Relaxed structures: Ga2NP

Films of Ga2NP with (100) faces were cut to different thicknesses. Each has the bulk's composition, and bare surfaces. Indices refer to the conventional cell of the ordered crystal (Pmn21). The in-plane lattice was held at the bulk's, and all atoms relaxed.

The (100) surface of Ga2NP (Pmn21), 3.5 Å film, relaxed in PBEsol (Quantum ESPRESSO):
8
Lattice="6.1559 0 0 0 5.698 0 0 0 14.7414" pbc="T T F"
P 0.586 2.051 6.004
Ga 2.364 3.023 7.036
N 2.414 4.868 7.021
Ga 0.815 0.086 7.158
Ga 5.341 2.935 7.583
Ga 3.792 0.174 7.705
N 3.742 2.019 7.721
P 5.57 4.9 8.737

The (100) surface of Ga2NP (Pmn21), 5.2 Å film, relaxed in PBEsol (Quantum ESPRESSO):
12
Lattice="6.1559 0 0 0 5.698 0 0 0 16.4827" pbc="T T F"
P 0.471 2.178 6.097
Ga 0.983 0.03 6.615
N 2.65 4.915 6.695
Ga 2.475 3.071 6.858
Ga 3.491 0.077 8.241
N 3.559 2.113 8.241
Ga 5.534 2.578 8.241
P 5.647 4.93 8.241
Ga 2.475 3.071 9.625
N 2.65 4.915 9.787
Ga 0.983 0.03 9.868
P 0.471 2.178 10.385

The (100) surface of Ga2NP (Pmn21), 7.0 Å film, relaxed in PBEsol (Quantum ESPRESSO):
16
Lattice="6.1559 0 0 0 5.698 0 0 0 18.2241" pbc="T T F"
P 0.424 2.187 5.959
Ga 0.848 0.097 6.727
N 2.468 4.908 6.9
Ga 2.307 3.06 6.99
Ga 5.399 2.626 7.989
N 3.496 2.126 8.197
Ga 3.396 0.116 8.289
P 5.561 4.938 8.317
P 0.595 2.089 9.907
Ga 2.76 2.965 9.935
N 2.66 4.975 10.027
Ga 0.757 5.475 10.235
Ga 3.849 0.211 11.234
N 3.688 2.059 11.324
Ga 5.308 2.946 11.497
P 5.732 5.036 12.265
